Relaxed structures: ZrSiS

Biaxial strain was applied to ZrSiS in the (110) plane. Positive strain is tensile. The atoms and the rest of the lattice relaxed, so that the only stress is the imposed one.

ZrSiS (P4/nmm), relaxed in WC (GPAW):
{"group": "P4/nmm", "origin": 2, "cell": {"a": 3.528, "c": 8.01}, "sites": [["S", "2c", 0.25, 0.25, 0.3794], ["Si", "2a", 0.25, 0.75, 0], ["Zr", "2c", 0.25, 0.25, 0.7287]]}

ZrSiS (P4/nmm), relaxed in vdW-DF (SIESTA):
{"group": "P4/nmm", "origin": 2, "cell": {"a": 3.615, "c": 8.221}, "sites": [["S", "2c", 0.25, 0.25, 0.3774], ["Si", "2a", 0.25, 0.75, 0], ["Zr", "2c", 0.25, 0.25, 0.7319]]}

ZrSiS (P4/nmm), -1% biaxial strain in the (110) plane, relaxed in r2SCAN (VASP):
{"group": "Cmme", "cell": {"a": 4.978, "b": 5.051, "c": 8.025}, "sites": [["S", "4g", 0, 0.25, 0.6219], ["Si", "4a", 0.25, 0, 0], ["Zr", "4g", 0, 0.25, 0.2701]]}

ZrSiS (P4/nmm), -1% biaxial strain in the (110) plane, relaxed in PBEsol (VASP):
{"group": "Cmme", "cell": {"a": 4.933, "b": 5.005, "c": 7.932}, "sites": [["S", "4g", 0, 0.25, 0.6202], ["Si", "4a", 0.25, 0, 0], ["Zr", "4g", 0, 0.25, 0.2719]]}

ZrSiS (P4/nmm), -2% biaxial strain in the (110) plane, relaxed in r2SCAN (VASP):
{"group": "Cmme", "cell": {"a": 4.928, "b": 5.074, "c": 7.944}, "sites": [["S", "4g", 0, 0.25, 0.6214], ["Si", "4a", 0.25, 0, 0], ["Zr", "4g", 0, 0.25, 0.271]]}

ZrSiS (P4/nmm), -2% biaxial strain in the (110) plane, relaxed in PBEsol (VASP):
{"group": "Cmme", "cell": {"a": 4.883, "b": 5.027, "c": 7.851}, "sites": [["S", "4g", 0, 0.25, 0.62], ["Si", "4a", 0.25, 0, 0], ["Zr", "4g", 0, 0.25, 0.2726]]}

ZrSiS (P4/nmm), -3% biaxial strain in the (110) plane, relaxed in r2SCAN (VASP):
{"group": "Cmme", "cell": {"a": 4.878, "b": 5.097, "c": 7.863}, "sites": [["S", "4g", 0, 0.25, 0.6211], ["Si", "4a", 0.25, 0, 0], ["Zr", "4g", 0, 0.25, 0.2717]]}

ZrSiS (P4/nmm), -3% biaxial strain in the (110) plane, relaxed in PBEsol (VASP):
{"group": "Cmme", "cell": {"a": 4.833, "b": 5.049, "c": 7.771}, "sites": [["S", "4g", 0, 0.25, 0.62], ["Si", "4a", 0.25, 0, 0], ["Zr", "4g", 0, 0.25, 0.2732]]}

ZrSiS (P4/nmm), -3% biaxial strain in the (110) plane, relaxed in WC (GPAW):
{"group": "Cmme", "cell": {"a": 4.84, "b": 5.054, "c": 7.77}, "sites": [["S", "4g", 0, 0.25, 0.6201], ["Si", "4a", 0.25, 0, 0], ["Zr", "4g", 0, 0.25, 0.2734]]}

ZrSiS (P4/nmm), -3% biaxial strain in the (110) plane, relaxed in vdW-DF (SIESTA):
{"group": "Cmme", "cell": {"a": 4.959, "b": 5.184, "c": 7.974}, "sites": [["S", "4g", 0, 0.25, 0.6208], ["Si", "4a", 0.25, 0, 0], ["Zr", "4g", 0, 0.25, 0.271]]}

ZrSiS (P4/nmm), -3% biaxial strain in the (110) plane, other dimensions held, relaxed in r2SCAN (VASP):
{"group": "Cmme", "cell": {"a": 4.878, "b": 5.029, "c": 7.863}, "sites": [["S", "4g", 0, 0.25, 0.6208], ["Si", "4a", 0.25, 0, 0], ["Zr", "4g", 0, 0.25, 0.2716]]}

ZrSiS (P4/nmm), -3% biaxial strain in the (110) plane, other dimensions held, relaxed in PBEsol (VASP):
{"group": "Cmme", "cell": {"a": 4.833, "b": 4.983, "c": 7.771}, "sites": [["S", "4g", 0, 0.25, 0.6197], ["Si", "4a", 0.25, 0, 0], ["Zr", "4g", 0, 0.25, 0.2731]]}
